Crystal record: CuBSe2 (C2/m)

The starting structure is a calculated one from the Alexandria database (agm003037485).

Method
We optimised the atoms and lattice with plane-wave r2SCAN in our DFT code, keeping the symmetry. For comparison we relaxed it with the hybrid HSE06 (our DFT code), PBEsol (our DFT code) and the machine-learned potential PET-OMat-S.

Computing times, on virtual CPUs of a shared Intel Xeon server
Method | k-points | One run
r2SCAN (our DFT code) | 7×7×10 | 2.5 min on 2 CPUs
PBEsol (our DFT code) | 7×7×10 | 4.2 min on 1 CPU
r2SCAN+SOC (our DFT code) | 7×7×10 | 4.8 min on 4 CPUs
HSE06 (our DFT code) | 6×6×8 | 1.8 min on 8 CPUs
PET-OMat-S | n/a | under 1 s on 1 CPU
PBEsol+DMFT (w2dynamics) | 8×6×6 | not given
One run is the wall time to compute the 8-atom cell from scratch, at fixed geometry with those k-points, plus any analysis of its bands, orbitals and charges, which differs between methods. DMFT's k-points and times are for primitive cells, which can have fewer atoms, and one run covers its bands and all the iterations of its loop.

HSE06 tends to make a metal's bands too wide and its moments too large, so a GGA is often nearer to measurement. The density of states is a broadened average over interpolated bands, and can be 20% or more from the value at the Fermi level itself.

Properties
Property | r2SCAN | HSE06 | PBEsol | PET-OMat-S
Formation energy (eV/atom) | −0.129 | −0.124 | −0.067 | −0.069
Volume per atom (Å³) | 18.56 | 19.01 | 17.70 | 19.04
Bulk modulus (GPa) | n/a | n/a | 36 | 30
Density of states within 0.4 eV of E_F (states/eV per atom) | 0.21 | 0.16 | 0.23 | n/a
Shear modulus (GPa) | n/a | n/a | 20 | 16
Debye temperature from elasticity (K) | n/a | n/a | 241 | 222

It has no band gap in r2SCAN, and the states at the Fermi level are mainly Se p and Cu d. It has none in HSE06 either. GAM in the program VASP disagrees on the volume per atom, giving 20.87 Å³. Dynamical mean-field theory (PBEsol+DMFT in w2dynamics; U = 9.4 eV and J = 0.98 eV on Cu d; a static U of 3 eV on Se p) describes the paramagnet at 600 K. Such results depend on U and J, and some true Mott insulators stay metals. The paramagnet is a Fermi liquid. It has a mass enhancement of 1.0 and no large unscreened d moment.

Stability
At 0 K, r2SCAN finds no imaginary vibration at the zone centre.

Structure
data_CuBSe2
_symmetry_space_group_name_H-M 'C2/m'
_symmetry_Int_Tables_number 12
_cell_length_a 10.096
_cell_length_b 7.262
_cell_length_c 4.067
_cell_angle_alpha 90
_cell_angle_beta 95.25
_cell_angle_gamma 90
loop_
_atom_site_label
_atom_site_fract_x
_atom_site_fract_y
_atom_site_fract_z
B1 0.0397 0 0.3287
Cu1 0.25 0.25 0
Se1 0 0.2218 0
Se2 0.2451 0 0.3773